Relaxed structures: K2CuSb

In K2CuSb, one K atom in 16 was replaced by Na, Cs or Ba. All runs used one cell of 32 atoms, in which the atoms and the lattice relaxed.

K2CuSb (Cmcm), relaxed in r2SCAN:
{"group": "Cmcm", "cell": {"a": 10.53, "b": 7.926, "c": 6.231}, "sites": [["Cu", "4a", 0, 0, 0], ["K", "8g", 0.1675, 0.3442, 0.25], ["Sb", "4c", 0, 0.2463, 0.75]]}

K2CuSb (Cmcm), relaxed in r2SCAN+D3(BJ)-ATM:
{"group": "Cmcm", "cell": {"a": 10.42, "b": 7.894, "c": 6.149}, "sites": [["Cu", "4a", 0, 0, 0], ["K", "8g", 0.1683, 0.3462, 0.25], ["Sb", "4c", 0, 0.2486, 0.75]]}

Na substituting for K in K2CuSb (Cmcm), 1 in 16, relaxed in r2SCAN:
32
Lattice="0.0699 7.9625 6.1442 -0.0699 -7.9625 6.1442 10.4657 0.0938 0" pbc="T T T"
Sb 10.14 -1.724 1.536
Na 6.795 -1.434 1.536
K 3.267 -0.962 1.536
Cu 10.437 0.094 3.227
Cu 5.306 4.037 3.301
Sb 5.162 -1.937 4.407
K 7.155 1.137 4.537
K 1.678 -2.677 4.576
K 8.604 -2.749 4.594
K 3.617 1.331 4.618
K 8.674 5.214 4.623
K 1.748 5.285 4.64
Sb 0.149 2.032 4.655
Sb 5.232 6.026 4.809
Cu 5.236 -3.925 5.916
Cu 0.019 -0.016 6.082
Cu 5.296 4.013 6.293
Sb 5.242 -5.706 7.68
K 8.748 -5.269 7.68
K 1.733 -5.105 7.68
Sb 10.369 -1.846 7.68
K 6.861 -1.338 7.68
K 3.414 -1.218 7.68
Sb 5.339 1.928 7.68
K 8.751 2.801 7.68
K 1.876 2.878 7.68
Cu 5.296 4.013 9.068
Cu 0.019 -0.016 9.279
K 3.617 1.331 10.742
Sb 0.149 2.032 10.706
K 7.155 1.137 10.823
Cu 10.437 0.094 12.133

Na substituting for K in K2CuSb (Cmcm), 1 in 16, relaxed in PBEsol:
32
Lattice="0.0629 7.8819 6.0667 -0.0629 -7.8819 6.0667 10.3851 0.0843 0" pbc="T T T"
Sb 10.087 -1.73 1.517
Na 6.764 -1.406 1.517
K 3.257 -0.98 1.517
Cu 10.36 0.085 3.195
Cu 5.265 3.979 3.289
Sb 5.136 -1.891 4.355
K 1.689 -2.657 4.522
K 8.541 -2.711 4.533
K 7.091 1.138 4.483
K 3.555 1.305 4.566
Sb 0.128 2.033 4.604
K 1.752 5.225 4.578
K 8.604 5.171 4.567
Sb 5.199 5.991 4.745
Cu 5.202 -3.903 5.811
Cu 0.02 -0.012 6.019
Cu 5.253 3.96 6.184
Sb 5.19 -5.659 7.583
K 8.664 -5.222 7.583
K 1.714 -5.085 7.583
Sb 10.307 -1.863 7.583
K 6.838 -1.316 7.583
K 3.401 -1.235 7.583
Sb 5.282 1.897 7.583
K 1.855 2.838 7.583
K 8.659 2.772 7.583
Cu 5.253 3.96 8.983
Cu 0.02 -0.012 9.147
K 3.555 1.305 10.601
Sb 0.128 2.033 10.563
K 7.091 1.138 10.684
Cu 10.36 0.085 11.971

Na substituting for K in K2CuSb (Cmcm), 1 in 16, relaxed in r2SCAN+D3(BJ)-ATM:
32
Lattice="0.0861 7.9251 6.0644 -0.0861 -7.9251 6.0644 10.3609 0.1155 0" pbc="T T T"
Sb 10.011 -1.71 1.516
Na 6.697 -1.358 1.516
K 3.193 -0.919 1.516
Cu 10.333 0.117 3.182
Cu 5.268 4.009 3.269
Sb 5.091 -1.902 4.359
K 1.653 -2.668 4.513
K 8.494 -2.739 4.536
K 7.112 1.121 4.483
K 3.592 1.321 4.559
Sb 0.169 2.034 4.597
K 8.58 5.186 4.561
K 1.739 5.257 4.584
Sb 5.177 6.023 4.738
Cu 5.182 -3.916 5.827
Cu 0.021 -0.011 6.019
Cu 5.253 3.997 6.192
Sb 5.201 -5.704 7.58
K 8.659 -5.207 7.58
K 1.732 -5.054 7.58
Sb 10.243 -1.839 7.58
K 6.774 -1.315 7.58
K 3.35 -1.175 7.58
Sb 5.302 1.919 7.58
K 8.667 2.821 7.58
K 1.882 2.907 7.58
Cu 5.253 3.997 8.969
Cu 0.021 -0.011 9.142
K 3.592 1.321 10.602
Sb 0.169 2.034 10.564
K 7.112 1.121 10.678
Cu 10.333 0.117 11.979

Na substituting for K in K2CuSb (Cmcm), 1 in 16, relaxed in HSE06:
32
Lattice="0.0611 8.0054 6.2039 -0.0611 -8.0054 6.2039 10.5155 0.0823 0" pbc="T T T"
Sb 10.256 -1.817 1.551
Na 6.894 -1.374 1.551
K 3.369 -1.053 1.551
Cu 10.482 0.11 3.15
Cu 5.33 4.049 3.231
Sb 5.226 -1.963 4.52
K 8.676 -2.761 4.638
K 1.712 -2.718 4.628
K 7.148 1.153 4.583
K 3.586 1.303 4.663
Sb 0.095 2.015 4.685
K 8.737 5.244 4.668
K 1.773 5.287 4.677
Sb 5.287 6.043 4.786
Cu 5.269 -3.956 6.074
Cu 0.017 0.011 6.213
Cu 5.315 4.035 6.306
Sb 5.251 -5.847 7.755
K 1.744 -5.157 7.755
K 8.743 -5.229 7.755
Sb 10.464 -1.901 7.755
K 3.449 -1.203 7.755
K 6.965 -1.244 7.755
Sb 5.311 1.971 7.755
K 8.744 2.844 7.755
K 1.822 2.853 7.755
Cu 5.315 4.035 9.204
Cu 0.017 0.011 9.297
K 3.586 1.303 10.847
Sb 0.095 2.015 10.825
K 7.148 1.153 10.927
Cu 10.482 0.11 12.359

Cs substituting for K in K2CuSb (Cmcm), 1 in 16, relaxed in r2SCAN:
32
Lattice="-0.1659 7.9337 6.2685 0.1659 -7.9337 6.2685 10.6262 -0.2235 0" pbc="T T T"
Cu 0.088 -0.025 0.139
K 3.754 -1.46 1.567
Cs 7.304 -1.344 1.567
Sb 5.191 1.843 1.567
Cu 0.088 -0.025 2.996
Cu 5.358 -4.066 3.291
Sb 10.46 1.643 4.629
K 8.928 -2.856 4.708
K 1.86 -2.837 4.731
K 3.364 1.094 4.656
K 6.891 1.198 4.715
K 1.694 5.096 4.672
K 8.762 5.078 4.695
Sb 5.362 -2.113 4.843
Cu 5.192 3.868 6.112
Cu 10.615 -0.224 6.281
Cu 5.322 -4.031 6.437
K 8.907 -5.33 7.836
K 1.893 -5.232 7.836
Sb 0.108 -1.948 7.836
K 7.218 -1.282 7.836
K 3.613 -1.238 7.836
Sb 5.263 2.057 7.836
K 8.868 2.502 7.836
K 1.741 2.625 7.836
Sb 0.157 5.862 7.836
Cu 5.322 -4.031 9.235
Cu 10.615 -0.224 9.39
Sb 5.362 -2.113 10.828
K 3.364 1.094 11.015
K 6.891 1.198 10.956
Sb 10.46 1.643 11.042

Cs substituting for K in K2CuSb (Cmcm), 1 in 16, relaxed in PBEsol:
32
Lattice="-0.1484 7.8656 6.1704 0.1484 -7.8656 6.1704 10.528 -0.2003 0" pbc="T T T"
Cu 0.073 -0.019 0.136
K 3.691 -1.439 1.543
Cs 7.215 -1.331 1.543
Sb 5.157 1.827 1.543
Cu 0.073 -0.019 2.949
Cu 5.301 -4.03 3.275
K 8.833 -2.822 4.634
K 3.337 1.095 4.585
K 6.858 1.192 4.641
Sb 10.377 1.67 4.567
K 8.685 5.044 4.621
K 1.7 5.064 4.601
K 1.849 -2.802 4.654
Sb 5.313 -2.048 4.767
Cu 5.153 3.836 5.981
Cu 10.518 -0.197 6.204
Cu 5.269 -3.999 6.301
K 8.809 -5.276 7.713
K 1.878 -5.181 7.713
Sb 0.101 -1.966 7.713
K 7.158 -1.261 7.713
K 3.561 -1.219 7.713
Sb 5.217 2.046 7.713
K 8.774 2.505 7.713
K 1.735 2.616 7.713
Sb 0.141 5.798 7.713
Cu 5.269 -3.999 9.125
Cu 10.518 -0.197 9.222
Sb 5.313 -2.048 10.659
K 3.337 1.095 10.84
K 6.858 1.192 10.785
Sb 10.377 1.67 10.859

Cs substituting for K in K2CuSb (Cmcm), 1 in 16, relaxed in r2SCAN+D3(BJ)-ATM:
32
Lattice="-0.1675 7.9042 6.1822 0.1675 -7.9042 6.1822 10.5175 -0.2271 0" pbc="T T T"
Cu 0.094 -0.025 0.128
K 3.732 -1.459 1.546
Cs 7.253 -1.306 1.546
Sb 5.116 1.83 1.546
Cu 0.094 -0.025 2.963
Cu 5.306 -4.06 3.268
K 8.838 -2.866 4.636
K 3.309 1.058 4.595
K 6.818 1.182 4.649
Sb 10.34 1.653 4.569
K 1.697 5.049 4.605
K 8.671 5.038 4.637
K 1.864 -2.855 4.668
Sb 5.322 -2.079 4.775
Cu 5.139 3.845 6.005
Cu 10.503 -0.229 6.196
Cu 5.268 -4.024 6.324
K 8.789 -5.286 7.728
K 1.866 -5.199 7.728
Sb 0.117 -1.96 7.728
K 3.577 -1.227 7.728
K 7.168 -1.248 7.728
Sb 5.197 2.036 7.728
K 8.758 2.512 7.728
K 1.714 2.618 7.728
Sb 0.169 5.83 7.728
Cu 5.268 -4.024 9.132
Cu 10.503 -0.229 9.26
Sb 5.322 -2.079 10.68
K 6.818 1.182 10.807
K 3.309 1.058 10.861
Sb 10.34 1.653 10.887

Cs substituting for K in K2CuSb (Cmcm), 1 in 16, relaxed in HSE06:
32
Lattice="-0.1164 7.9981 6.3113 0.1164 -7.9981 6.3113 10.6701 -0.1581 0" pbc="T T T"
Cu 0.082 -0.044 0.037
K 3.694 -1.364 1.578
Cs 7.292 -1.286 1.578
Cu 0.082 -0.044 3.119
Cu 5.362 -4.065 3.258
K 3.427 1.133 4.703
Sb 10.562 1.77 4.689
K 8.813 5.123 4.717
K 1.735 5.153 4.715
K 8.93 -2.875 4.75
K 1.851 -2.845 4.752
Sb 5.359 -2.089 4.827
K 6.99 1.203 4.755
Cu 5.246 3.933 6.209
Cu 10.656 -0.173 6.289
Cu 5.327 -4.044 6.402
Sb 5.36 -6.065 7.889
K 1.859 -5.263 7.889
K 8.924 -5.315 7.889
Sb 0.057 -1.962 7.889
K 7.192 -1.277 7.889
K 3.588 -1.243 7.889
Sb 5.306 2.049 7.889
K 8.904 2.608 7.889
K 1.776 2.704 7.889
Sb 0.143 5.955 7.889
Cu 5.327 -4.044 9.377
Cu 10.656 -0.173 9.489
Sb 5.359 -2.089 10.952
K 6.99 1.203 11.023
K 3.427 1.133 11.076
Sb 10.562 1.77 11.089

Ba substituting for K in K2CuSb (Cmcm), 1 in 16, relaxed in r2SCAN:
32
Lattice="0.0667 7.9461 6.2372 -0.0667 -7.9461 6.2372 10.5007 0.0896 0" pbc="T T T"
Cu 10.39 0.081 0.184
Ba 6.849 -1.172 1.559
K 3.176 -1.112 1.559
Sb 5.251 1.952 1.559
Cu 10.39 0.081 2.934
Sb 0.043 1.854 4.607
K 8.868 5.263 4.588
K 1.799 -2.765 4.671
Sb 5.305 -2.078 4.669
K 3.572 1.258 4.691
K 7 1.433 4.721
K 1.866 5.181 4.685
Sb 5.372 5.868 4.686
K 8.801 -2.683 4.768
Cu 0.055 0.001 6.284
Cu 5.295 -3.822 6.495
Cu 5.25 4.16 6.532
K 1.727 -5.166 7.797
K 8.634 -5.07 7.797
Sb 0.059 -1.98 7.797
K 3.522 -1.179 7.797
K 7.065 -1.095 7.797
Sb 5.243 1.974 7.797
K 1.78 2.713 7.797
K 8.749 2.735 7.797
Sb 10.368 5.922 7.797
Cu 5.295 -3.822 9.098
Cu 5.25 4.16 9.061
Cu 0.055 0.001 9.309
K 3.572 1.258 10.902
K 7 1.433 10.872
Sb 0.043 1.854 10.986

Ba substituting for K in K2CuSb (Cmcm), 1 in 16, relaxed in PBEsol:
32
Lattice="0.05 7.8569 6.1603 -0.05 -7.8569 6.1603 10.4103 0.0673 0" pbc="T T T"
Cu 10.292 0.059 0.184
Ba 6.781 -1.186 1.54
K 3.133 -1.091 1.54
Sb 5.231 1.911 1.54
Cu 10.292 0.059 2.896
K 8.745 5.168 4.539
K 1.766 -2.711 4.609
Sb 5.241 -2.029 4.61
K 3.548 1.269 4.633
Sb 0.062 1.844 4.56
K 1.816 5.146 4.631
Sb 5.291 5.828 4.63
K 8.695 -2.689 4.702
K 6.975 1.367 4.658
Cu 0.055 0.004 6.237
Cu 5.246 -3.79 6.401
Cu 5.202 4.098 6.436
K 1.752 -5.107 7.7
K 8.593 -5.054 7.7
Sb 0.042 -2.001 7.7
K 3.463 -1.163 7.7
K 7.006 -1.114 7.7
Sb 5.224 1.931 7.7
K 1.79 2.692 7.7
K 8.684 2.678 7.7
Sb 10.24 5.814 7.7
Cu 5.246 -3.79 9
Cu 5.202 4.098 8.965
Cu 0.055 0.004 9.164
K 6.975 1.367 10.743
K 3.548 1.269 10.768
Sb 0.062 1.844 10.84

Ba substituting for K in K2CuSb (Cmcm), 1 in 16, relaxed in r2SCAN+D3(BJ)-ATM:
32
Lattice="0.0723 7.9118 6.1633 -0.0723 -7.9118 6.1633 10.3912 0.0975 0" pbc="T T T"
Cu 10.273 0.081 0.185
K 3.196 -1.122 1.541
Ba 6.85 -1.109 1.541
Sb 5.154 1.966 1.541
Cu 10.273 0.081 2.897
K 8.812 5.251 4.536
K 1.834 -2.817 4.613
Sb 5.291 -2.018 4.613
K 3.483 1.21 4.637
Sb 10.385 1.95 4.558
K 1.907 5.095 4.632
Sb 5.364 5.894 4.632
K 8.74 -2.66 4.709
K 6.893 1.436 4.663
Cu 0.045 -0.009 6.217
Cu 5.236 -3.789 6.398
Cu 5.234 4.16 6.441
K 1.659 -5.175 7.704
K 8.497 -4.984 7.704
Sb 0.093 -2.002 7.704
K 3.498 -1.172 7.704
K 7.028 -1.043 7.704
Sb 5.135 1.984 7.704
K 1.706 2.665 7.704
K 8.602 2.773 7.704
Sb 10.328 5.877 7.704
Cu 5.236 -3.789 9.01
Cu 5.234 4.16 8.968
Cu 0.045 -0.009 9.192
K 6.893 1.436 10.745
K 3.483 1.21 10.771
Sb 10.385 1.95 10.851

Ba substituting for K in K2CuSb (Cmcm), 1 in 16, relaxed in HSE06:
32
Lattice="0.1139 8.0182 6.2719 -0.1139 -8.0182 6.2719 10.5649 0.1522 0" pbc="T T T"
Cu 10.455 0.111 0.048
K 3.176 -1.093 1.568
Ba 6.898 -1.096 1.568
Cu 10.455 0.111 3.088
Sb 5.32 -1.975 4.636
K 8.931 5.309 4.626
K 1.805 -2.797 4.707
K 3.604 1.294 4.715
Sb 0.076 1.927 4.653
K 1.919 5.221 4.701
K 8.817 -2.709 4.781
K 7.115 1.423 4.765
Sb 5.434 6.044 4.772
Cu 0.033 -0.037 6.227
Cu 5.271 -3.87 6.323
Cu 5.353 4.179 6.49
Sb 5.217 -5.903 7.84
K 1.697 -5.194 7.84
K 8.7 -5.061 7.84
Sb 0.003 -1.975 7.84
K 3.483 -1.164 7.84
K 7.057 -1.097 7.84
Sb 5.279 2.04 7.84
K 1.781 2.749 7.84
K 8.799 2.845 7.84
Sb 10.457 6.103 7.84
Cu 5.353 4.179 9.19
Cu 5.271 -3.87 9.356
Cu 0.033 -0.037 9.452
K 7.115 1.423 10.915
K 3.604 1.294 10.965
Sb 0.076 1.927 11.027
